Relaxed structures: CuHg2AlTe4

In CuHg2AlTe4, one Al atom in 4 was replaced by Ni or Sn. All runs used one cell of 32 atoms, in which the atoms and the lattice relaxed.

CuHg2AlTe4 (Pmn21), relaxed in r2SCAN+rVV10:
{"group": "Pmn2_1", "cell": {"a": 8.761, "b": 7.666, "c": 7.288}, "sites": [["Al", "2a", 0, 0.8321, 0.4999], ["Cu", "2a", 0, 0.1579, 0.0004], ["Hg", "4b", 0.2473, 0.3272, 0.4913], ["Te", "2a", 0, 0.1441, 0.6477], ["Te", "2a", 0, 0.8524, 0.1399], ["Te", "4b", 0.2441, 0.3196, 0.1048]]}

Ni substituting for Al in CuHg2AlTe4 (Pmn21), 1 in 4, relaxed in r2SCAN:
32
Lattice="0 7.6493 7.3382 0 -7.6257 7.3132 8.7415 0.0118 7.3257" pbc="T T T"
Te 0 -0.895 2.55
Ni 0 1.298 3.677
Te 0 1.101 6.148
Te 4.361 1.142 6.23
Te 0 -6.464 6.301
Te 2.129 -2.418 6.528
Cu 0 -1.164 7.34
Al 4.37 -1.249 7.307
Cu 0 6.458 7.346
Hg 2.089 2.437 7.416
Hg 2.237 -5.114 7.481
Te 0 -1.108 9.923
Te 4.352 -1.117 9.953
Te 4.39 6.521 9.965
Te 2.236 2.495 10.234
Te 2.136 -5.299 10.259
Te 6.606 2.338 10.272
Cu 4.352 -6.398 10.95
Hg 2.171 -2.595 11.05
Hg 6.676 -2.401 11.002
Cu 4.39 1.239 10.963
Al 0 1.287 11.015
Hg 2.065 5.237 11.015
Hg 6.57 5.042 11.062
Te 4.38 1.154 13.556
Te 2.126 -2.428 13.884
Te 6.613 -2.406 13.854
Te 6.615 5.209 13.896
Al 4.371 -1.237 14.632
Hg 6.653 2.449 14.742
Hg 6.505 -5.102 14.807
Te 6.506 2.507 17.56

Ni substituting for Al in CuHg2AlTe4 (Pmn21), 1 in 4, relaxed in PBEsol:
32
Lattice="0 7.5779 7.2699 0 -7.5588 7.2496 8.6595 0.0096 7.2598" pbc="T T T"
Te 0 -0.889 2.535
Ni 0 1.285 3.643
Te 0 1.073 6.086
Te 4.32 1.148 6.164
Te 0 -6.416 6.269
Te 2.09 -2.399 6.465
Al 4.33 -1.239 7.243
Cu 0 -1.159 7.279
Hg 2.066 2.416 7.341
Cu 0 6.392 7.288
Hg 2.215 -5.061 7.411
Te 0 -1.122 9.827
Te 4.315 -1.099 9.885
Te 4.345 6.469 9.895
Te 2.234 2.468 10.134
Te 2.11 -5.255 10.168
Te 6.549 2.313 10.179
Cu 4.305 -6.334 10.857
Hg 2.156 -2.574 10.949
Hg 6.611 -2.395 10.899
Cu 4.354 1.234 10.867
Al 0 1.269 10.917
Hg 2.049 5.173 10.91
Hg 6.503 4.994 10.959
Te 4.34 1.157 13.424
Te 6.569 -2.389 13.725
Te 2.086 -2.415 13.756
Te 6.573 5.154 13.767
Al 4.329 -1.229 14.502
Hg 6.593 2.426 14.601
Hg 6.445 -5.051 14.671
Te 6.426 2.478 17.394

Ni substituting for Al in CuHg2AlTe4 (Pmn21), 1 in 4, relaxed in r2SCAN+rVV10:
32
Lattice="0 7.598 7.303 0 -7.5745 7.2781 8.6799 0.0117 7.2905" pbc="T T T"
Te 0 -0.881 2.528
Ni 0 1.293 3.662
Te 0 1.087 6.115
Te 4.33 1.139 6.194
Te 0 -6.418 6.271
Te 2.107 -2.407 6.493
Cu 0 -1.161 7.308
Al 4.34 -1.244 7.27
Cu 0 6.413 7.306
Hg 2.073 2.415 7.387
Hg 2.224 -5.079 7.45
Te 0 -1.104 9.872
Te 4.32 -1.109 9.906
Te 4.36 6.477 9.918
Te 2.121 -5.261 10.21
Te 6.559 2.325 10.222
Te 2.226 2.486 10.184
Cu 4.322 -6.353 10.898
Cu 4.358 1.233 10.911
Hg 2.156 -2.577 11.003
Hg 6.635 -2.379 10.952
Al 0 1.282 10.96
Hg 6.524 5.009 11.015
Hg 2.044 5.207 10.965
Te 4.35 1.15 13.485
Te 2.106 -2.42 13.816
Te 6.572 -2.396 13.783
Te 6.574 5.166 13.829
Al 4.34 -1.232 14.561
Hg 6.456 -5.067 14.741
Hg 6.607 2.427 14.678
Te 6.453 2.498 17.475

Sn substituting for Al in CuHg2AlTe4 (Pmn21), 1 in 4, relaxed in r2SCAN:
32
Lattice="0 7.7393 7.3449 0 -7.768 7.3753 8.9279 -0.0144 7.3601" pbc="T T T"
Te 0 -1.282 2.55
Sn 0 1.389 3.631
Te 4.439 1.093 6.269
Te 0 -6.614 6.382
Te 0 1.107 6.515
Te 2.19 -2.469 6.59
Cu 0 6.498 7.319
Hg 2.291 -5.219 7.369
Cu 0 -1.279 7.427
Al 4.464 -1.313 7.359
Hg 2.266 2.545 7.442
Te 0 -1.18 10.019
Te 4.49 -1.155 9.999
Te 4.438 6.599 9.984
Te 2.562 -5.207 10.195
Te 6.366 2.546 10.18
Te 2.246 2.427 10.29
Cu 4.377 1.184 11.045
Cu 4.551 -6.569 11.06
Hg 6.694 -2.577 11.11
Hg 2.255 -2.538 11.096
Al 0 1.254 11.069
Hg 2.234 5.177 11.095
Hg 6.673 5.216 11.081
Te 4.489 1.079 13.629
Te 2.201 -2.499 13.947
Te 6.727 5.255 13.931
Te 6.738 -2.484 13.95
Hg 6.637 -5.234 14.729
Al 4.463 -1.327 14.719
Hg 6.662 2.53 14.802
Te 6.682 2.413 17.65

Sn substituting for Al in CuHg2AlTe4 (Pmn21), 1 in 4, relaxed in PBEsol:
32
Lattice="0 7.7069 7.2533 0 -7.7188 7.2657 8.8604 -0.0059 7.2595" pbc="T T T"
Te 0 -1.296 2.523
Sn 0 1.351 3.584
Te 4.419 1.114 6.189
Te 0 -6.584 6.31
Te 0 1.102 6.435
Te 2.158 -2.458 6.505
Cu 0 6.473 7.227
Hg 2.257 -5.184 7.269
Cu 0 -1.276 7.292
Al 4.431 -1.296 7.254
Hg 2.256 2.553 7.3
Te 0 -1.164 9.854
Te 4.456 -1.13 9.892
Te 4.405 6.583 9.885
Te 2.518 -5.174 10.086
Te 2.253 2.434 10.134
Te 6.343 2.539 10.08
Cu 4.511 -6.518 10.9
Hg 2.229 -2.5 10.935
Cu 4.349 1.195 10.893
Al 0 1.267 10.908
Hg 2.231 5.144 10.948
Hg 6.631 5.213 10.929
Hg 6.63 -2.569 10.954
Te 4.442 1.108 13.448
Te 6.702 5.254 13.75
Te 2.158 -2.459 13.756
Te 6.702 -2.464 13.764
Hg 6.603 -5.19 14.528
Al 4.429 -1.302 14.513
Hg 6.605 2.547 14.559
Te 6.607 2.428 17.393

Sn substituting for Al in CuHg2AlTe4 (Pmn21), 1 in 4, relaxed in r2SCAN+rVV10:
32
Lattice="0 7.6806 7.3001 0 -7.7155 7.3371 8.8736 -0.0175 7.3186" pbc="T T T"
Te 0 -1.253 2.539
Sn 0 1.414 3.598
Te 4.411 1.081 6.231
Te 0 -6.573 6.352
Te 0 1.089 6.463
Te 2.17 -2.463 6.553
Hg 2.276 -5.193 7.335
Al 4.438 -1.315 7.316
Cu 0 6.443 7.277
Cu 0 -1.284 7.382
Hg 2.249 2.514 7.4
Te 4.46 -1.154 9.945
Te 4.413 6.545 9.926
Te 0 -1.179 9.956
Te 2.568 -5.169 10.138
Te 6.306 2.529 10.12
Te 2.234 2.417 10.228
Cu 4.535 -6.53 11.005
Hg 2.236 -2.521 11.042
Al 0 1.246 11.004
Cu 4.338 1.168 10.987
Hg 2.216 5.148 11.033
Hg 6.638 5.177 11.024
Hg 6.658 -2.55 11.052
Te 4.463 1.064 13.549
Te 2.178 -2.495 13.871
Te 6.703 -2.481 13.871
Te 6.695 5.203 13.852
Al 4.436 -1.333 14.635
Hg 6.598 -5.21 14.653
Hg 6.624 2.497 14.719
Te 6.64 2.399 17.547
